Relaxed structures: PtAl2

In PtAl2, one Al atom in 16 was replaced by Ga, In or Sn. All runs used one cell of 24 atoms, in which the atoms and the lattice relaxed.

Ga substituting for Al in PtAl2 (Fm-3m), 1 in 16, relaxed in PBEsol (VASP):
{"group": "F-43m", "cell": {"a": 11.794}, "sites": [["Al", "4b", 0, 0, 0.5], ["Al", "4c", 0.25, 0.25, 0.25], ["Al", "4d", 0.25, 0.25, 0.75], ["Al", "24f", 0, 0, 0.25], ["Al", "24g", 0, 0.25, 0.25], ["Ga", "4a", 0, 0, 0], ["Pt", "16e", 0.1251, 0.1251, 0.6251], ["Pt", "16e", 0.1257, 0.1257, 0.1257]]}

In substituting for Al in PtAl2 (Fm-3m), 1 in 16, relaxed in PBEsol (VASP):
{"group": "F-43m", "cell": {"a": 11.86}, "sites": [["Al", "4b", 0, 0, 0.5], ["Al", "4c", 0.25, 0.25, 0.25], ["Al", "4d", 0.25, 0.25, 0.75], ["Al", "24f", 0, 0, 0.2528], ["Al", "24g", 0.0009, 0.25, 0.75], ["In", "4a", 0, 0, 0], ["Pt", "16e", 0.1253, 0.1253, 0.6253], ["Pt", "16e", 0.1291, 0.1291, 0.1291]]}
